Relaxed structures: WC

A uniaxial stress strained WC along [1-100]. Positive strain is tensile. The atoms and the rest of the lattice relaxed, so that the only stress is the imposed one.

WC (P-6m2), relaxed in LDA (our DFT code):
{"group": "P-6m2", "cell": {"a": 2.884, "c": 2.812}, "sites": [["C", "1b", 0, 0, 0.5], ["W", "1e", "2/3", "1/3", 0]]}

WC (P-6m2), relaxed in r2SCAN+SOC (our DFT code):
{"group": "P-6m2", "cell": {"a": 2.911, "c": 2.836}, "sites": [["C", "1b", 0, 0, 0.5], ["W", "1e", "2/3", "1/3", 0]]}

WC (P-6m2), relaxed in HSE06 (our DFT code):
{"group": "P-6m2", "cell": {"a": 2.899, "c": 2.826}, "sites": [["C", "1b", 0, 0, 0.5], ["W", "1e", "2/3", "1/3", 0]]}

WC (P-6m2), relaxed in HSEsol (our DFT code):
{"group": "P-6m2", "cell": {"a": 2.886, "c": 2.815}, "sites": [["C", "1b", 0, 0, 0.5], ["W", "1e", "2/3", "1/3", 0]]}

WC (P-6m2), -2.4% uniaxial strain along [1-100], relaxed in r2SCAN (our DFT code):
{"group": "Amm2", "cell": {"a": 2.844, "b": 2.936, "c": 4.923}, "sites": [["C", "2b", 0.5, 0, 0.3344], ["W", "2a", 0, 0, 0.9989]]}

WC (P-6m2), -2.4% uniaxial strain along [1-100], relaxed in PBEsol (Quantum ESPRESSO):
{"group": "Amm2", "cell": {"a": 2.837, "b": 2.924, "c": 4.901}, "sites": [["C", "2b", 0.5, 0, 0.3346], ["W", "2a", 0, 0, 0.9987]]}

WC (P-6m2), -2.4% uniaxial strain along [1-100], relaxed in LDA (our DFT code):
{"group": "Amm2", "cell": {"a": 2.82, "b": 2.909, "c": 4.875}, "sites": [["C", "2b", 0.5, 0, 0.3346], ["W", "2a", 0, 0, 0.9987]]}

WC (P-6m2), -2.4% uniaxial strain along [1-100], relaxed in r2SCAN+SOC (our DFT code):
{"group": "Amm2", "cell": {"a": 2.843, "b": 2.934, "c": 4.921}, "sites": [["C", "2b", 0.5, 0, 0.3344], ["W", "2a", 0, 0, 0.999]]}

WC (P-6m2), -2.4% uniaxial strain along [1-100], relaxed in HSE06 (our DFT code):
{"group": "Amm2", "cell": {"a": 2.834, "b": 2.919, "c": 4.901}, "sites": [["C", "2b", 0.5, 0, 0.3342], ["W", "2a", 0, 0, 0.9992]]}

WC (P-6m2), -2.4% uniaxial strain along [1-100], relaxed in HSEsol (our DFT code):
{"group": "Amm2", "cell": {"a": 2.823, "b": 2.906, "c": 4.878}, "sites": [["C", "2b", 0.5, 0, 0.3342], ["W", "2a", 0, 0, 0.9991]]}

WC (P-6m2), -1.2% uniaxial strain along [1-100], relaxed in r2SCAN (our DFT code):
{"group": "Amm2", "cell": {"a": 2.84, "b": 2.924, "c": 4.983}, "sites": [["C", "2b", 0.5, 0, 0.3338], ["W", "2a", 0, 0, 0.9995]]}

WC (P-6m2), -1.2% uniaxial strain along [1-100], relaxed in PBEsol (Quantum ESPRESSO):
{"group": "Amm2", "cell": {"a": 2.833, "b": 2.912, "c": 4.961}, "sites": [["C", "2b", 0.5, 0, 0.334], ["W", "2a", 0, 0, 0.9994]]}

WC (P-6m2), -1.2% uniaxial strain along [1-100], relaxed in LDA (our DFT code):
{"group": "Amm2", "cell": {"a": 2.816, "b": 2.897, "c": 4.935}, "sites": [["C", "2b", 0.5, 0, 0.334], ["W", "2a", 0, 0, 0.9993]]}

WC (P-6m2), -1.2% uniaxial strain along [1-100], relaxed in r2SCAN+SOC (our DFT code):
{"group": "Amm2", "cell": {"a": 2.84, "b": 2.922, "c": 4.981}, "sites": [["C", "2b", 0.5, 0, 0.3338], ["W", "2a", 0, 0, 0.9995]]}

WC (P-6m2), -1.2% uniaxial strain along [1-100], relaxed in HSE06 (our DFT code):
{"group": "Amm2", "cell": {"a": 2.831, "b": 2.908, "c": 4.961}, "sites": [["C", "2b", 0.5, 0, 0.3337], ["W", "2a", 0, 0, 0.9996]]}

WC (P-6m2), -1.2% uniaxial strain along [1-100], relaxed in HSEsol (our DFT code):
{"group": "Amm2", "cell": {"a": 2.819, "b": 2.895, "c": 4.938}, "sites": [["C", "2b", 0.5, 0, 0.3338], ["W", "2a", 0, 0, 0.9996]]}

WC (P-6m2), +1.2% uniaxial strain along [1-100], relaxed in r2SCAN (our DFT code):
{"group": "Amm2", "cell": {"a": 2.833, "b": 2.902, "c": 5.104}, "sites": [["C", "2b", 0.5, 0, 0.6671], ["W", "2a", 0, 0, 0.9996]]}

WC (P-6m2), +1.2% uniaxial strain along [1-100], relaxed in PBEsol (Quantum ESPRESSO):
{"group": "Amm2", "cell": {"a": 2.825, "b": 2.888, "c": 5.082}, "sites": [["C", "2b", 0.5, 0, 0.6672], ["W", "2a", 0, 0, 0.9995]]}

WC (P-6m2), +1.2% uniaxial strain along [1-100], relaxed in LDA (our DFT code):
{"group": "Amm2", "cell": {"a": 2.808, "b": 2.873, "c": 5.055}, "sites": [["C", "2b", 0.5, 0, 0.6672], ["W", "2a", 0, 0, 0.9994]]}

WC (P-6m2), +1.2% uniaxial strain along [1-100], relaxed in r2SCAN+SOC (our DFT code):
{"group": "Amm2", "cell": {"a": 2.832, "b": 2.901, "c": 5.102}, "sites": [["C", "2b", 0.5, 0, 0.6671], ["W", "2a", 0, 0, 0.9996]]}

WC (P-6m2), +1.2% uniaxial strain along [1-100], relaxed in HSE06 (our DFT code):
{"group": "Amm2", "cell": {"a": 2.822, "b": 2.89, "c": 5.082}, "sites": [["C", "2b", 0.5, 0, 0.667], ["W", "2a", 0, 0, 0.9997]]}

WC (P-6m2), +1.2% uniaxial strain along [1-100], relaxed in HSEsol (our DFT code):
{"group": "Amm2", "cell": {"a": 2.81, "b": 2.876, "c": 5.058}, "sites": [["C", "2b", 0.5, 0, 0.667], ["W", "2a", 0, 0, 0.9996]]}

WC (P-6m2), +2.4% uniaxial strain along [1-100], relaxed in r2SCAN (our DFT code):
{"group": "Amm2", "cell": {"a": 2.828, "b": 2.893, "c": 5.165}, "sites": [["C", "2b", 0.5, 0, 0.6674], ["W", "2a", 0, 0, 0.9992]]}

WC (P-6m2), +2.4% uniaxial strain along [1-100], relaxed in PBEsol (Quantum ESPRESSO):
{"group": "Amm2", "cell": {"a": 2.82, "b": 2.879, "c": 5.142}, "sites": [["C", "2b", 0.5, 0, 0.6676], ["W", "2a", 0, 0, 0.999]]}

WC (P-6m2), +2.4% uniaxial strain along [1-100], relaxed in LDA (our DFT code):
{"group": "Amm2", "cell": {"a": 2.803, "b": 2.864, "c": 5.115}, "sites": [["C", "2b", 0.5, 0, 0.6677], ["W", "2a", 0, 0, 0.999]]}

WC (P-6m2), +2.4% uniaxial strain along [1-100], relaxed in r2SCAN+SOC (our DFT code):
{"group": "Amm2", "cell": {"a": 2.828, "b": 2.892, "c": 5.163}, "sites": [["C", "2b", 0.5, 0, 0.6674], ["W", "2a", 0, 0, 0.9993]]}

WC (P-6m2), +2.4% uniaxial strain along [1-100], relaxed in HSE06 (our DFT code):
{"group": "Amm2", "cell": {"a": 2.818, "b": 2.882, "c": 5.142}, "sites": [["C", "2b", 0.5, 0, 0.6673], ["W", "2a", 0, 0, 0.9994]]}

WC (P-6m2), +2.4% uniaxial strain along [1-100], relaxed in HSEsol (our DFT code):
{"group": "Amm2", "cell": {"a": 2.806, "b": 2.868, "c": 5.118}, "sites": [["C", "2b", 0.5, 0, 0.6673], ["W", "2a", 0, 0, 0.9993]]}

WC (P-6m2), +2.4% uniaxial strain along [1-100], other dimensions held, relaxed in r2SCAN (our DFT code):
{"group": "Amm2", "cell": {"a": 2.837, "b": 2.912, "c": 5.165}, "sites": [["C", "2b", 0.5, 0, 0.6672], ["W", "2a", 0, 0, 0.9994]]}

WC (P-6m2), +2.4% uniaxial strain along [1-100], other dimensions held, relaxed in PBEsol (Quantum ESPRESSO):
{"group": "Amm2", "cell": {"a": 2.83, "b": 2.899, "c": 5.142}, "sites": [["C", "2b", 0.5, 0, 0.6674], ["W", "2a", 0, 0, 0.9993]]}

WC (P-6m2), +2.4% uniaxial strain along [1-100], other dimensions held, relaxed in LDA (our DFT code):
{"group": "Amm2", "cell": {"a": 2.812, "b": 2.884, "c": 5.115}, "sites": [["C", "2b", 0.5, 0, 0.6674], ["W", "2a", 0, 0, 0.9992]]}

WC (P-6m2), +2.4% uniaxial strain along [1-100], other dimensions held, relaxed in r2SCAN+SOC (our DFT code):
{"group": "Amm2", "cell": {"a": 2.836, "b": 2.911, "c": 5.163}, "sites": [["C", "2b", 0.5, 0, 0.6672], ["W", "2a", 0, 0, 0.9995]]}

WC (P-6m2), +2.4% uniaxial strain along [1-100], other dimensions held, relaxed in HSE06 (our DFT code):
{"group": "Amm2", "cell": {"a": 2.826, "b": 2.899, "c": 5.142}, "sites": [["C", "2b", 0.5, 0, 0.6671], ["W", "2a", 0, 0, 0.9996]]}

WC (P-6m2), +2.4% uniaxial strain along [1-100], other dimensions held, relaxed in HSEsol (our DFT code):
{"group": "Amm2", "cell": {"a": 2.815, "b": 2.886, "c": 5.118}, "sites": [["C", "2b", 0.5, 0, 0.6671], ["W", "2a", 0, 0, 0.9995]]}
